Relaxed structures: FeCo2Ge

In FeCo2Ge, one Ge atom in 8 was replaced by Ga, Sn or Sb. All runs used one cell of 32 atoms, in which the atoms and the lattice relaxed.

FeCo2Ge (Fm-3m), spin-polarized, relaxed in r2SCAN+rVV10:
{"group": "Fm-3m", "cell": {"a": 5.686}, "sites": [["Co", "8c", 0.25, 0.25, 0.25], ["Fe", "4a", 0, 0, 0], ["Ge", "4b", 0, 0, 0.5]]}

Ga substituting for Ge in FeCo2Ge (Fm-3m), 1 in 8, spin-polarized, relaxed in r2SCAN:
{"group": "Fm-3m", "cell": {"a": 11.395}, "sites": [["Co", "32f", 0.1247, 0.1247, 0.1247], ["Co", "32f", 0.1258, 0.1258, 0.3742], ["Fe", "8c", 0.25, 0.25, 0.25], ["Fe", "24e", 0, 0, 0.2513], ["Ga", "4b", 0, 0, 0.5], ["Ge", "4a", 0, 0, 0], ["Ge", "24d", 0, 0.25, 0.25]]}

Ga substituting for Ge in FeCo2Ge (Fm-3m), 1 in 8, spin-polarized, relaxed in PBEsol:
{"group": "Fm-3m", "cell": {"a": 11.301}, "sites": [["Co", "32f", 0.1246, 0.1246, 0.1246], ["Co", "32f", 0.1259, 0.1259, 0.3741], ["Fe", "8c", 0.25, 0.25, 0.25], ["Fe", "24e", 0, 0, 0.2517], ["Ga", "4b", 0, 0, 0.5], ["Ge", "4a", 0, 0, 0], ["Ge", "24d", 0, 0.25, 0.25]]}

Ga substituting for Ge in FeCo2Ge (Fm-3m), 1 in 8, spin-polarized, relaxed in r2SCAN+rVV10:
{"group": "Fm-3m", "cell": {"a": 11.36}, "sites": [["Co", "32f", 0.1247, 0.1247, 0.1247], ["Co", "32f", 0.1258, 0.1258, 0.3742], ["Fe", "8c", 0.25, 0.25, 0.25], ["Fe", "24e", 0, 0, 0.2513], ["Ga", "4b", 0, 0, 0.5], ["Ge", "4a", 0, 0, 0], ["Ge", "24d", 0, 0.25, 0.25]]}

Sn substituting for Ge in FeCo2Ge (Fm-3m), 1 in 8, spin-polarized, relaxed in r2SCAN:
{"group": "Fm-3m", "cell": {"a": 11.475}, "sites": [["Co", "32f", 0.1246, 0.1246, 0.1246], ["Co", "32f", 0.1284, 0.1284, 0.3716], ["Fe", "8c", 0.25, 0.25, 0.25], ["Fe", "24e", 0, 0, 0.2484], ["Ge", "4a", 0, 0, 0], ["Ge", "24d", 0, 0.25, 0.25], ["Sn", "4b", 0, 0, 0.5]]}

Sn substituting for Ge in FeCo2Ge (Fm-3m), 1 in 8, spin-polarized, relaxed in PBEsol:
{"group": "Fm-3m", "cell": {"a": 11.366}, "sites": [["Co", "32f", 0.1245, 0.1245, 0.1245], ["Co", "32f", 0.1291, 0.1291, 0.3709], ["Fe", "8c", 0.25, 0.25, 0.25], ["Fe", "24e", 0, 0, 0.249], ["Ge", "4a", 0, 0, 0], ["Ge", "24d", 0, 0.25, 0.25], ["Sn", "4b", 0, 0, 0.5]]}

Sn substituting for Ge in FeCo2Ge (Fm-3m), 1 in 8, spin-polarized, relaxed in r2SCAN+rVV10:
{"group": "Fm-3m", "cell": {"a": 11.44}, "sites": [["Co", "32f", 0.1246, 0.1246, 0.1246], ["Co", "32f", 0.1284, 0.1284, 0.3716], ["Fe", "8c", 0.25, 0.25, 0.25], ["Fe", "24e", 0, 0, 0.2485], ["Ge", "4a", 0, 0, 0], ["Ge", "24d", 0, 0.25, 0.25], ["Sn", "4b", 0, 0, 0.5]]}

Sb substituting for Ge in FeCo2Ge (Fm-3m), 1 in 8, spin-polarized, relaxed in r2SCAN:
{"group": "Fm-3m", "cell": {"a": 11.489}, "sites": [["Co", "32f", 0.1248, 0.1248, 0.1248], ["Co", "32f", 0.1277, 0.1277, 0.3723], ["Fe", "8c", 0.25, 0.25, 0.25], ["Fe", "24e", 0, 0, 0.2472], ["Ge", "4a", 0, 0, 0], ["Ge", "24d", 0, 0.25, 0.25], ["Sb", "4b", 0, 0, 0.5]]}

Sb substituting for Ge in FeCo2Ge (Fm-3m), 1 in 8, spin-polarized, relaxed in PBEsol:
{"group": "Fm-3m", "cell": {"a": 11.367}, "sites": [["Co", "32f", 0.1249, 0.1249, 0.1249], ["Co", "32f", 0.1284, 0.1284, 0.3716], ["Fe", "8c", 0.25, 0.25, 0.25], ["Fe", "24e", 0, 0, 0.2475], ["Ge", "4a", 0, 0, 0], ["Ge", "24d", 0, 0.25, 0.25], ["Sb", "4b", 0, 0, 0.5]]}

Sb substituting for Ge in FeCo2Ge (Fm-3m), 1 in 8, spin-polarized, relaxed in r2SCAN+rVV10:
{"group": "Fm-3m", "cell": {"a": 11.453}, "sites": [["Co", "32f", 0.1248, 0.1248, 0.1248], ["Co", "32f", 0.1277, 0.1277, 0.3723], ["Fe", "8c", 0.25, 0.25, 0.25], ["Fe", "24e", 0, 0, 0.2473], ["Ge", "4a", 0, 0, 0], ["Ge", "24d", 0, 0.25, 0.25], ["Sb", "4b", 0, 0, 0.5]]}
